Crystal record: Sr4TlV3O12 (I4/mmm)

The starting structure is that of NaBa4Bi3O12 (Im-3m), with Bi replaced by V, Ba replaced by Sr, and Na replaced by Tl.

Method
VASP relaxed the atoms and the lattice in PBE+U, with PBE PAW potentials (O, V_pv, Sr_sv, Tl_d), a 520 eV cutoff, Gaussian smearing of 0.05 eV, U = 3.25 eV on V d and 4×4×4 k-points along the computed cell's own vectors. r2SCAN was run once at that geometry, with no U, from the same starting spins. The spins are collinear and spin–orbit coupling is left out, so no moment has an orbital part. An atom's moment is the part within a sphere round it, so the atoms' moments needn't add up to the cell's. In a test, such moments on V to Ni lay typically 0.2 to 0.4 μB from measured ordered moments. In a test, a search of spin orders like the one below ended with antiparallel spins for three in four known antiferromagnets, and with parallel ones for seven in eight ferromagnets.

Computing times, on virtual CPUs of a shared Intel Xeon server
Method | k-points | Work | Runs | Total CPU time
PBE+U (VASP) | 4×4×4 | 1 cell of 20 atoms, relaxed | 7 | 73 min
r2SCAN (VASP) | 4×4×4 | 1 cell of 20 atoms, fixed geometry | 1 | 47 min
A total includes any relaxation, mostly from another method's geometry, and further runs for band edges, spin states, other properties or references, whose cells and meshes can differ.

A machine-learned potential finds that the relaxed structure, once disturbed, distorts and gains about 30 meV per atom or more. The PBE+U formation energy is against the pure elements, each relaxed by the same method but with no U on V. It includes the fitted corrections of Wang et al. (2021) that the Materials Project uses: −0.687 eV for each O and −1.700 eV for each V. In a test on known compounds, such values lay typically 0.05 eV per atom from measured enthalpies, and over 0.18 in one case of ten. It doesn't show whether the crystal is stable against other compounds.

Results
Net spin moment of the 20-atom cell: PBE+U gives 2.00 μB, r2SCAN gives 2.00 μB
Formation energy: PBE+U gives −2.637 eV/atom
Volume: PBE+U gives 12.94 Å³ per atom

In PBE+U the state given has parallel spins, and a gap at the computed k-points. Its spins started with sizes of 3 μB on V. The crystal was first relaxed from a start with parallel spins, and one other pattern of signs was then tried at that geometry. That lay 71 meV per atom of V below the first state, so it was relaxed in its turn and is the one given. The first had parallel spins, with a net moment of 2.00 μB for this cell. An order that wasn't tried may lie lower. The relaxation kept the symmetry of the atoms and their starting spins. Any distortions of under 0.02 Å were then averaged out. The crystal started in the space group Im-3m and ended in I4/mmm. That change may belong to this one state at 0 K, and need not be seen in a sample.

Structure
The crystal is tetragonal, I4/mmm (No. 139), with a = 7.989 Å, c = 8.108 Å. These and the sites are of the conventional cell, and the computed one has 20 atoms.

Element | Site | Position | Spin moment in PBE+U (μB) | Spin moment in r2SCAN (μB)
O | 8i | 0, 0.2703, 0 | −0.02 | −0.03
O | 8j | 0, 0.2416, 1/2 | 0.00 | −0.01
O | 4d | 0, 1/2, 1/4 | 0.02 | 0.02
O | 4e | 0, 0, 0.2693 | 0.01 | 0.02
V | 4c | 0, 1/2, 0 | 0.97 | 0.90
V | 2b | 0, 0, 1/2 | 0.03 | 0.17
Sr | 8f | 1/4, 1/4, 1/4 | 0.00 | 0.00
Tl | 2a | 0, 0, 0 | 0.00 | 0.00